Relaxed structures: CdCN2

In CdCN2, a fraction x of the Cd atoms was replaced by Sr. Every composition used one cell of 12 atoms with 3 of these sites, and the atoms and the lattice relaxed.

CdCN2 (C2/m), relaxed in r2SCAN (VASP):
{"group": "C2/m", "cell": {"a": 6.159, "b": 3.556, "c": 5.278, "beta": 112.9}, "sites": [["C", "2d", 0, 0.5, 0.5], ["Cd", "2a", 0, 0, 0], ["N", "4i", 0.0843, 0.5, 0.753]]}

CdCN2 (started in C2/m), relaxed in LDA (GPAW):
{"group": "R-3m", "cell": {"a": 3.458, "c": 14.419}, "sites": [["C", "3b", 0, 0, 0.5], ["Cd", "3a", 0, 0, 0], ["N", "6c", 0, 0, 0.4149]]}

SrCd2C3N6 (C2/m), relaxed in PBEsol (VASP):
{"group": "C2/m", "cell": {"a": 6.319, "b": 10.938, "c": 5.365, "beta": 113.49}, "sites": [["C", "2d", 0, 0.5, 0.5], ["C", "4h", 0, 0.1812, 0.5], ["Cd", "4g", 0, 0.3341, 0], ["N", "4i", 0.0569, 0.5, 0.7487], ["N", "8j", 0.0936, 0.18, 0.7508], ["Sr", "2a", 0, 0, 0]]}

SrCd2C3N6 (C2/m), relaxed in LDA (GPAW):
{"group": "C2/m", "cell": {"a": 6.181, "b": 10.709, "c": 5.325, "beta": 113.46}, "sites": [["C", "2d", 0, 0.5, 0.5], ["C", "4h", 0, 0.182, 0.5], ["Cd", "4g", 0, 0.3343, 0], ["N", "4i", 0.0525, 0.5, 0.7479], ["N", "8j", 0.094, 0.1809, 0.7509], ["Sr", "2a", 0, 0, 0]]}

Sr2CdC3N6 (C2/m), relaxed in PBEsol (VASP):
{"group": "C2/m", "cell": {"a": 6.58, "b": 11.358, "c": 5.446, "beta": 114.07}, "sites": [["C", "2d", 0, 0.5, 0.5], ["C", "4h", 0, 0.1525, 0.5], ["Cd", "2a", 0, 0, 0], ["N", "4i", 0.1009, 0.5, 0.7476], ["N", "8j", 0.0717, 0.1544, 0.748], ["Sr", "4g", 0, 0.3325, 0]]}

Sr2CdC3N6 (C2/m), relaxed in LDA (SIESTA):
{"group": "C2/m", "cell": {"a": 6.471, "b": 11.181, "c": 5.434, "beta": 114.27}, "sites": [["C", "2d", 0, 0.5, 0.5], ["C", "4h", 0, 0.1524, 0.5], ["Cd", "2a", 0, 0, 0], ["N", "4i", 0.1028, 0.5, 0.7517], ["N", "8j", 0.0699, 0.1543, 0.7514], ["Sr", "4g", 0, 0.3326, 0]]}

SrCN2 (C2/m), relaxed in r2SCAN (VASP):
{"group": "C2/m", "cell": {"a": 6.885, "b": 3.975, "c": 5.539, "beta": 114.45}, "sites": [["C", "2d", 0, 0.5, 0.5], ["N", "4i", 0.0816, 0.5, 0.7444], ["Sr", "2a", 0, 0, 0]]}

SrCN2 (C2/m), relaxed in PBEsol (VASP):
{"group": "C2/m", "cell": {"a": 6.834, "b": 3.946, "c": 5.515, "beta": 114.38}, "sites": [["C", "2d", 0, 0.5, 0.5], ["N", "4i", 0.0822, 0.5, 0.7463], ["Sr", "2a", 0, 0, 0]]}

SrCN2 (C2/m), relaxed in LDA (GPAW):
{"group": "C2/m", "cell": {"a": 6.718, "b": 3.879, "c": 5.469, "beta": 114.13}, "sites": [["C", "2d", 0, 0.5, 0.5], ["N", "4i", 0.0822, 0.5, 0.7462], ["Sr", "2a", 0, 0, 0]]}
